Relaxed structures: Co4CuAgAl2

Biaxial strain was applied to Co4CuAgAl2 in the (001) plane. Positive strain is tensile. Indices refer to the conventional cell of the ordered crystal (Cmmm). On the tetragonal axes of the simpler crystal in which Ag and Cu aren't told apart, (001) is of the type {110}. The atoms and the rest of the lattice relaxed, so that the only stress is the imposed one.

Co4CuAgAl2 (Cmmm), spin-polarized, relaxed in optB88-vdW (VASP):
{"group": "Cmmm", "cell": {"a": 5.316, "b": 6.956, "c": 5.36}, "sites": [["Ag", "2a", 0, 0, 0], ["Al", "2b", 0, 0.5, 0], ["Al", "2d", 0, 0, 0.5], ["Co", "8m", 0.25, 0.25, 0.2728], ["Cu", "2c", 0, 0.5, 0.5]]}

Co4CuAgAl2 (Cmmm), spin-polarized, relaxed in WC (SIESTA):
{"group": "Cmmm", "cell": {"a": 5.217, "b": 7.101, "c": 5.251}, "sites": [["Ag", "2a", 0, 0, 0], ["Al", "2b", 0, 0.5, 0], ["Al", "2d", 0, 0, 0.5], ["Co", "8m", 0.25, 0.25, 0.2697], ["Cu", "2c", 0, 0.5, 0.5]]}

Co4CuAgAl2 (Cmmm), +1.5% biaxial strain in the (001) plane, spin-polarized, relaxed in r2SCAN (our DFT code) (doubtful: two programs disagree under PBEsol):
{"group": "Cmmm", "cell": {"a": 5.348, "b": 7.301, "c": 5.262}, "sites": [["Ag", "2a", 0, 0, 0], ["Al", "2b", 0, 0.5, 0], ["Al", "2d", 0, 0, 0.5], ["Co", "8m", 0.25, 0.25, 0.2619], ["Cu", "2c", 0, 0.5, 0.5]]}

Co4CuAgAl2 (Cmmm), +1.5% biaxial strain in the (001) plane, spin-polarized, relaxed in PBEsol (our DFT code) (doubtful: two programs disagree under PBEsol):
{"group": "Cmmm", "cell": {"a": 5.282, "b": 7.127, "c": 5.16}, "sites": [["Ag", "2a", 0, 0, 0], ["Al", "2b", 0, 0.5, 0], ["Al", "2d", 0, 0, 0.5], ["Co", "8m", 0.25, 0.25, 0.2695], ["Cu", "2c", 0, 0.5, 0.5]]}

Co4CuAgAl2 (Cmmm), +1.5% biaxial strain in the (001) plane, spin-polarized, relaxed in HISS (our DFT code) (doubtful: the run may have ended in a false, metastable or unconverged electronic or spin state):
{"group": "Cmmm", "cell": {"a": 5.417, "b": 7.512, "c": 5.211}, "sites": [["Ag", "2a", 0, 0, 0], ["Al", "2b", 0, 0.5, 0], ["Al", "2d", 0, 0, 0.5], ["Co", "8m", 0.25, 0.25, 0.2582], ["Cu", "2c", 0, 0.5, 0.5]]}

Co4CuAgAl2 (Cmmm), +3% biaxial strain in the (001) plane, spin-polarized, relaxed in r2SCAN (our DFT code) (doubtful: two programs disagree under PBEsol):
{"group": "Cmmm", "cell": {"a": 5.427, "b": 7.409, "c": 5.213}, "sites": [["Ag", "2a", 0, 0, 0], ["Al", "2b", 0, 0.5, 0], ["Al", "2d", 0, 0, 0.5], ["Co", "8m", 0.25, 0.25, 0.2604], ["Cu", "2c", 0, 0.5, 0.5]]}

Co4CuAgAl2 (Cmmm), +3% biaxial strain in the (001) plane, spin-polarized, relaxed in PBEsol (our DFT code) (doubtful: two programs disagree under PBEsol):
{"group": "Cmmm", "cell": {"a": 5.361, "b": 7.232, "c": 5.09}, "sites": [["Ag", "2a", 0, 0, 0], ["Al", "2b", 0, 0.5, 0], ["Al", "2d", 0, 0, 0.5], ["Co", "8m", 0.25, 0.25, 0.2685], ["Cu", "2c", 0, 0.5, 0.5]]}

Co4CuAgAl2 (Cmmm), +3% biaxial strain in the (001) plane, spin-polarized, relaxed in HISS (our DFT code) (doubtful: the run may have ended in a false, metastable or unconverged electronic or spin state):
{"group": "Cmmm", "cell": {"a": 5.497, "b": 7.623, "c": 5.188}, "sites": [["Ag", "2a", 0, 0, 0], ["Al", "2b", 0, 0.5, 0], ["Al", "2d", 0, 0, 0.5], ["Co", "8m", 0.25, 0.25, 0.2572], ["Cu", "2c", 0, 0.5, 0.5]]}

Co4CuAgAl2 (Cmmm), +4.5% biaxial strain in the (001) plane, spin-polarized, relaxed in r2SCAN (our DFT code) (doubtful: two programs disagree under PBEsol):
{"group": "Cmmm", "cell": {"a": 5.506, "b": 7.517, "c": 5.17}, "sites": [["Ag", "2a", 0, 0, 0], ["Al", "2b", 0, 0.5, 0], ["Al", "2d", 0, 0, 0.5], ["Co", "8m", 0.25, 0.25, 0.2592], ["Cu", "2c", 0, 0.5, 0.5]]}

Co4CuAgAl2 (Cmmm), +4.5% biaxial strain in the (001) plane, spin-polarized, relaxed in PBEsol (our DFT code) (doubtful: two programs disagree under PBEsol):
{"group": "Cmmm", "cell": {"a": 5.439, "b": 7.338, "c": 5.03}, "sites": [["Ag", "2a", 0, 0, 0], ["Al", "2b", 0, 0.5, 0], ["Al", "2d", 0, 0, 0.5], ["Co", "8m", 0.25, 0.25, 0.2669], ["Cu", "2c", 0, 0.5, 0.5]]}

Co4CuAgAl2 (Cmmm), +4.5% biaxial strain in the (001) plane, spin-polarized, relaxed in optB88-vdW (VASP):
{"group": "Cmmm", "cell": {"a": 5.555, "b": 7.269, "c": 5.118}, "sites": [["Ag", "2a", 0, 0, 0], ["Al", "2b", 0, 0.5, 0], ["Al", "2d", 0, 0, 0.5], ["Co", "8m", 0.25, 0.25, 0.2691], ["Cu", "2c", 0, 0.5, 0.5]]}

Co4CuAgAl2 (Cmmm), +4.5% biaxial strain in the (001) plane, spin-polarized, relaxed in HISS (our DFT code) (doubtful: the run may have ended in a false, metastable or unconverged electronic or spin state):
{"group": "Cmmm", "cell": {"a": 5.577, "b": 7.734, "c": 5.188}, "sites": [["Ag", "2a", 0, 0, 0], ["Al", "2b", 0, 0.5, 0], ["Al", "2d", 0, 0, 0.5], ["Co", "8m", 0.25, 0.25, 0.2555], ["Cu", "2c", 0, 0.5, 0.5]]}

Co4CuAgAl2 (Cmmm), +4.5% biaxial strain in the (001) plane, spin-polarized, relaxed in HSE06 (our DFT code) (doubtful: the run may have ended in a false, metastable or unconverged electronic or spin state):
{"group": "Cmmm", "cell": {"a": 5.52, "b": 7.787, "c": 5.07}, "sites": [["Ag", "2a", 0, 0, 0], ["Al", "2b", 0, 0.5, 0], ["Al", "2d", 0, 0, 0.5], ["Co", "8m", 0.25, 0.25, 0.2551], ["Cu", "2c", 0, 0.5, 0.5]]}

Co4CuAgAl2 (Cmmm), +4.5% biaxial strain in the (001) plane, spin-polarized, relaxed in WC (SIESTA):
{"group": "Cmmm", "cell": {"a": 5.452, "b": 7.422, "c": 5.052}, "sites": [["Ag", "2a", 0, 0, 0], ["Al", "2b", 0, 0.5, 0], ["Al", "2d", 0, 0, 0.5], ["Co", "8m", 0.25, 0.25, 0.2669], ["Cu", "2c", 0, 0.5, 0.5]]}

Co4CuAgAl2 (Cmmm), +4.5% biaxial strain in the (001) plane, other dimensions held, spin-polarized, relaxed in r2SCAN (our DFT code) (doubtful: two programs disagree under PBEsol):
{"group": "Cmmm", "cell": {"a": 5.506, "b": 7.517, "c": 5.326}, "sites": [["Ag", "2a", 0, 0, 0], ["Al", "2b", 0, 0.5, 0], ["Al", "2d", 0, 0, 0.5], ["Co", "8m", 0.25, 0.25, 0.2616], ["Cu", "2c", 0, 0.5, 0.5]]}

Co4CuAgAl2 (Cmmm), +4.5% biaxial strain in the (001) plane, other dimensions held, spin-polarized, relaxed in PBEsol (our DFT code) (doubtful: two programs disagree under PBEsol):
{"group": "Cmmm", "cell": {"a": 5.439, "b": 7.338, "c": 5.239}, "sites": [["Ag", "2a", 0, 0, 0], ["Al", "2b", 0, 0.5, 0], ["Al", "2d", 0, 0, 0.5], ["Co", "8m", 0.25, 0.25, 0.2746], ["Cu", "2c", 0, 0.5, 0.5]]}

Co4CuAgAl2 (Cmmm), +4.5% biaxial strain in the (001) plane, other dimensions held, spin-polarized, relaxed in HISS (our DFT code) (doubtful: the run may have ended in a false, metastable or unconverged electronic or spin state):
{"group": "Cmmm", "cell": {"a": 5.577, "b": 7.734, "c": 5.46}, "sites": [["Ag", "2a", 0, 0, 0], ["Al", "2b", 0, 0.5, 0], ["Al", "2d", 0, 0, 0.5], ["Co", "8m", 0.25, 0.25, 0.2582], ["Cu", "2c", 0, 0.5, 0.5]]}
